Relaxed structures: TiMoSe4

A uniaxial stress strained TiMoSe4 along [0001]. Positive strain is tensile. The atoms and the rest of the lattice relaxed, so that the only stress is the imposed one.

TiMoSe4 (P-6m2), -1% uniaxial strain along [0001], relaxed in PBE+D3(BJ) (GPAW):
{"group": "P-6m2", "cell": {"a": 3.358, "c": 12.345}, "sites": [["Mo", "1c", "1/3", "2/3", 0], ["Se", "2h", "1/3", "2/3", 0.3676], ["Se", "2i", "2/3", "1/3", 0.133], ["Ti", "1f", "2/3", "1/3", 0.5]]}

TiMoSe4 (P-6m2), +1% uniaxial strain along [0001], relaxed in PBE+D3(BJ) (GPAW):
{"group": "P-6m2", "cell": {"a": 3.352, "c": 12.594}, "sites": [["Mo", "1c", "1/3", "2/3", 0], ["Se", "2h", "1/3", "2/3", 0.3695], ["Se", "2i", "2/3", "1/3", 0.1308], ["Ti", "1f", "2/3", "1/3", 0.5]]}

TiMoSe4 (P-6m2), +2% uniaxial strain along [0001], relaxed in PBE+D3(BJ) (GPAW):
{"group": "P-6m2", "cell": {"a": 3.351, "c": 12.719}, "sites": [["Mo", "1c", "1/3", "2/3", 0], ["Se", "2h", "1/3", "2/3", 0.3706], ["Se", "2i", "2/3", "1/3", 0.1297], ["Ti", "1f", "2/3", "1/3", 0.5]]}

TiMoSe4 (P-6m2), +2% uniaxial strain along [0001], other dimensions held, relaxed in PBE+D3(BJ) (GPAW):
{"group": "P-6m2", "cell": {"a": 3.355, "c": 12.719}, "sites": [["Mo", "1c", "1/3", "2/3", 0], ["Se", "2h", "1/3", "2/3", 0.3707], ["Se", "2i", "2/3", "1/3", 0.1295], ["Ti", "1f", "2/3", "1/3", 0.5]]}
